Relaxed structures: Al2SiTe

In Al2SiTe, a fraction x of the Si atoms was replaced by Sn. Every composition used one cell of 8 atoms with 2 of these sites, and the atoms and the lattice relaxed.

Al2SiTe (I-42d), relaxed in PBEsol (VASP):
{"group": "I-42d", "cell": {"a": 5.94, "c": 11.892}, "sites": [["Al", "8d", 0.2051, 0.75, 0.125], ["Si", "4a", 0, 0, 0], ["Te", "4b", 0, 0, 0.5]]}

Al2SiTe (I-42d), relaxed in WC (Quantum ESPRESSO):
{"group": "I-42d", "cell": {"a": 5.938, "c": 11.887}, "sites": [["Al", "8d", 0.2049, 0.75, 0.125], ["Si", "4a", 0, 0, 0], ["Te", "4b", 0, 0, 0.5]]}

Al4SnSiTe2 (I-4), relaxed in PBEsol (VASP):
{"group": "I-4", "cell": {"a": 6.067, "c": 12.197}, "sites": [["Al", "8g", 0.2191, 0.7641, 0.12], ["Si", "2a", 0, 0, 0], ["Sn", "2c", 0, 0.5, 0.25], ["Te", "2b", 0, 0, 0.5], ["Te", "2d", 0, 0.5, 0.75]]}

Al4SnSiTe2 (I-4), relaxed in WC (Quantum ESPRESSO):
{"group": "I-4", "cell": {"a": 6.064, "c": 12.188}, "sites": [["Al", "8g", 0.2191, 0.7642, 0.12], ["Si", "2a", 0, 0, 0], ["Sn", "2c", 0, 0.5, 0.25], ["Te", "2b", 0, 0, 0.5], ["Te", "2d", 0, 0.5, 0.75]]}

Al2SnTe (I-42d), relaxed in PBEsol (VASP):
{"group": "I-42d", "cell": {"a": 6.202, "c": 12.486}, "sites": [["Al", "8d", 0.234, 0.75, 0.125], ["Sn", "4a", 0, 0, 0], ["Te", "4b", 0, 0, 0.5]]}
